Tetragonal K3TaNb2O9 from first principles

The starting structure is that of KNbO3 (P4mm), with 1/3 of the Nb replaced by Ta in one ordered arrangement.

Method
VASP relaxed the cell in PBEsol, with PBE PAW potentials (O, K_sv, Nb_sv, Ta_pv), a 520 eV cutoff, Gaussian smearing of 0.02 eV. That geometry also served for the hybrid HSE06@PBE (GPAW). A copy was also relaxed with the machine-learned potential MACE-MPA-0.

Computing times, on virtual CPUs of a shared server
Method | k-points | One run
PBEsol (VASP) | 7×7×2 | not given
HSE06@PBE (GPAW) | 4×4×1 | 2.9 min on 4 CPUs
MACE-MPA-0 | n/a | under 1 s on 1 CPU
One run is the wall time to compute the 15-atom cell from scratch, at fixed geometry with those k-points, plus any analysis of its bands, orbitals and charges, which differs between methods.

Properties
Band gap (eV): PBEsol gives 1.52, HSE06@PBE gives 3.44
Formation energy (eV/atom): PBEsol gives −2.683, MACE-MPA-0 gives −2.671
Volume per atom (Å³): PBEsol gives 12.75, MACE-MPA-0 gives 13.49
Harmonic-mean electron mass (m_e): PBEsol gives 0.399
Harmonic-mean hole mass (m_e): PBEsol gives 1.60

In PBEsol the gap is indirect; the valence edge is mainly O p; the conduction edge is mainly Nb d.

Stability
At 0 K, MACE-MPA-0 finds it unstable, with imaginary vibration at the zone centre (down to 130i cm⁻¹).

Structure
data_K3TaNb2O9
_symmetry_space_group_name_H-M 'P4mm'
_symmetry_Int_Tables_number 99
_cell_length_a 3.978
_cell_length_b 3.978
_cell_length_c 12.083
_cell_angle_alpha 90
_cell_angle_beta 90
_cell_angle_gamma 90
loop_
_atom_site_label
_atom_site_fract_x
_atom_site_fract_y
_atom_site_fract_z
O1 0 0.5 0.3261
O2 0 0 0.1589
O3 0 0.5 0.6588
O4 0 0 0.4921
O5 0 0.5 0.9932
O6 0 0 0.8258
K1 0.5 0.5 0.1648
K2 0.5 0.5 0.4976
K3 0.5 0.5 0.8327
Nb1 0 0 0.0025
Nb2 0 0 0.3356
Ta1 0 0 0.6686

Ta has 6 O at 1.90 to 2.13 Å; Nb has 6 O at 1.89 to 2.14 Å.